Relaxed structures: U2RhC2

In U2RhC2, one C atom in 10 was replaced by B or Si. All runs used one cell of 25 atoms, in which the atoms and the lattice relaxed.

B substituting for C in U2RhC2 (I4/mmm), 1 in 10, spin-polarized, relaxed in PBEsol:
{"group": "I4", "cell": {"a": 7.652, "c": 12.349}, "sites": [["B", "2a", 0, 0, 0.229], ["C", "2a", 0, 0, 0.5753], ["C", "8c", 0.0993, 0.6983, 0.0708], ["C", "8c", 0.1009, 0.7007, 0.7284], ["Rh", "2a", 0, 0, 0.4027], ["Rh", "8c", 0.1011, 0.6962, 0.8997], ["U", "2a", 0, 0, 0.0398], ["U", "2a", 0, 0, 0.7574], ["U", "8c", 0.1011, 0.6967, 0.2549], ["U", "8c", 0.1015, 0.7012, 0.5452]]}

B substituting for C in U2RhC2 (I4/mmm), 1 in 10, spin-polarized, relaxed in LDA (doubtful):
{"group": "I4", "cell": {"a": 7.611, "c": 12.228}, "sites": [["B", "2a", 0, 0, 0.2283], ["C", "2a", 0, 0, 0.5759], ["C", "8c", 0.0993, 0.6983, 0.0712], ["C", "8c", 0.1009, 0.7008, 0.728], ["Rh", "2a", 0, 0, 0.4026], ["Rh", "8c", 0.1011, 0.6962, 0.8997], ["U", "2a", 0, 0, 0.0388], ["U", "2a", 0, 0, 0.7584], ["U", "8c", 0.101, 0.6969, 0.2556], ["U", "8c", 0.1015, 0.7013, 0.5445]]}

B substituting for C in U2RhC2 (I4/mmm), 1 in 10, spin-polarized, relaxed in r2SCAN (doubtful):
{"group": "I4", "cell": {"a": 7.776, "c": 12.621}, "sites": [["B", "2a", 0, 0, 0.2316], ["C", "2a", 0, 0, 0.574], ["C", "8c", 0.0992, 0.698, 0.0697], ["C", "8c", 0.1009, 0.7007, 0.7295], ["Rh", "2a", 0, 0, 0.4026], ["Rh", "8c", 0.1004, 0.6966, 0.8996], ["U", "2a", 0, 0, 0.0423], ["U", "2a", 0, 0, 0.7555], ["U", "8c", 0.1012, 0.6967, 0.2537], ["U", "8c", 0.1012, 0.7011, 0.546]]}

Si substituting for C in U2RhC2 (I4/mmm), 1 in 10, spin-polarized, relaxed in PBEsol:
{"group": "I4", "cell": {"a": 7.741, "c": 12.411}, "sites": [["C", "2a", 0, 0, 0.5819], ["C", "8c", 0.0979, 0.6924, 0.0695], ["C", "8c", 0.114, 0.7078, 0.729], ["Rh", "2a", 0, 0, 0.4157], ["Rh", "8c", 0.1083, 0.6902, 0.8992], ["Si", "2a", 0, 0, 0.2287], ["U", "2a", 0, 0, 0.0187], ["U", "2a", 0, 0, 0.7589], ["U", "8c", 0.103, 0.6757, 0.2544], ["U", "8c", 0.1075, 0.7032, 0.5469]]}

Si substituting for C in U2RhC2 (I4/mmm), 1 in 10, spin-polarized, relaxed in LDA (doubtful):
{"group": "I4", "cell": {"a": 7.698, "c": 12.277}, "sites": [["C", "2a", 0, 0, 0.583], ["C", "8c", 0.0975, 0.6919, 0.0699], ["C", "8c", 0.1146, 0.709, 0.7286], ["Rh", "2a", 0, 0, 0.4157], ["Rh", "8c", 0.1085, 0.6899, 0.8992], ["Si", "2a", 0, 0, 0.2277], ["U", "2a", 0, 0, 0.0165], ["U", "2a", 0, 0, 0.761], ["U", "8c", 0.1019, 0.6753, 0.2552], ["U", "8c", 0.1079, 0.7038, 0.5462]]}
